Relaxed structures from a DFT study of β-Ga2O3 (C2/m) with Zr on 2.5% of the Ga sites (9.5×10²⁰ cm⁻³); periodic array of neutral dopants, site beside 6 O, at the undoped r2SCAN lattice

They can include metastable forms, forms that only their symmetry keeps from distorting, and reference structures, such as a clean host or a free molecule. Many lattices were held, and may come from another functional.

A doped cell (39 Ga, 60 O and 1 Zr atoms), relaxed in r2SCAN on the undoped crystal's lattice:
100
Lattice="4.7396 7.5993 5.6432 -4.7396 7.5993 -5.6432 -2.7772 0 11.2817" pbc="T T T"
Ga -4.041 7.597 -3.979
O -3.565 7.6 -2.21
Ga -3.919 6.079 -1.061
Ga -3.921 9.128 -1.061
O -2.039 3.03 -0.357
O -2.033 6.079 -0.358
O -2.039 9.129 -0.357
O -2.05 12.159 -0.328
O -4.079 7.608 0.328
Ga -2.208 4.555 1.029
Ga -2.208 7.604 1.029
Ga -2.223 10.635 1.055
O -0.309 1.515 1.379
O -0.315 4.538 1.372
O -0.315 7.621 1.372
O -0.309 10.644 1.379
O -0.304 13.679 1.35
Ga 0.704 3.028 1.66
Ga 0.622 6.079 1.67
Ga -5.332 7.641 1.683
Ga 0.704 9.131 1.66
Ga 0.699 12.161 1.664
O -2.599 3.045 2.2
O -2.582 6.079 2.19
O -2.599 9.113 2.2
O -2.59 12.158 2.209
O 1.179 3.046 3.432
O 1.203 6.079 3.417
O 1.179 9.113 3.432
O 1.175 12.159 3.433
O -4.925 7.602 3.458
Ga -2.089 3.049 3.964
Ga -2.108 6.079 3.967
Ga -2.089 9.11 3.964
Ga -2.08 12.148 3.965
O -1.092 1.53 4.263
O -1.093 4.569 4.25
O -1.093 7.59 4.25
O -1.092 10.629 4.263
O -1.102 13.679 4.278
Ga 0.809 4.563 4.59
Ga -5.311 6.079 4.604
Ga 0.809 7.596 4.59
Ga -5.299 9.121 4.6
Ga 0.819 10.63 4.582
O -3.413 3.054 5.291
O -3.423 6.079 5.295
O 2.69 7.599 5.316
O -3.413 9.105 5.291
O -3.42 12.129 5.278
O 0.639 3.042 5.986
O 0.642 6.079 5.985
O -5.492 7.594 5.984
O 0.639 9.117 5.986
O 0.661 12.15 5.971
Ga -3.592 4.582 6.688
Ga 2.516 6.079 6.707
Ga -3.592 7.577 6.688
Ga 2.517 9.123 6.698
Ga -3.579 10.559 6.676
O -1.679 1.508 7.031
O -1.685 4.564 7.025
O -1.685 7.594 7.025
O -1.679 10.65 7.031
O -1.563 13.679 7.044
Ga -0.685 3.045 7.298
Ga -0.676 6.079 7.308
Ga -0.685 9.114 7.298
Ga -0.593 12.117 7.326
O -3.963 3.071 7.846
O -3.973 6.079 7.848
O -3.963 9.088 7.846
O 2.15 7.6 7.852
O -3.962 12.045 7.927
O -0.202 3.031 9.073
O -0.204 6.079 9.092
O -0.202 9.128 9.073
O -0.186 12.156 9.101
Ga -3.489 3.051 9.619
Ga -3.483 6.079 9.615
Ga 2.66 7.61 9.609
Ga -3.489 9.108 9.619
Ga -3.466 12.117 9.718
O -2.488 13.679 9.822
O -2.462 1.55 9.925
O -2.483 4.561 9.903
O -2.483 7.597 9.903
O -2.462 10.609 9.925
Ga -0.588 4.54 10.207
Ga -0.588 7.619 10.207
Ga -0.56 10.637 10.243
O 1.319 7.629 10.921
O -0.726 3.046 11.641
O -0.806 6.079 11.637
O -0.726 9.112 11.641
O -0.752 12.164 11.628
Ga 1.161 9.199 12.319
Zr 1.157 6.079 12.452
O 0.778 7.713 13.57
Ga 1.274 7.641 15.361
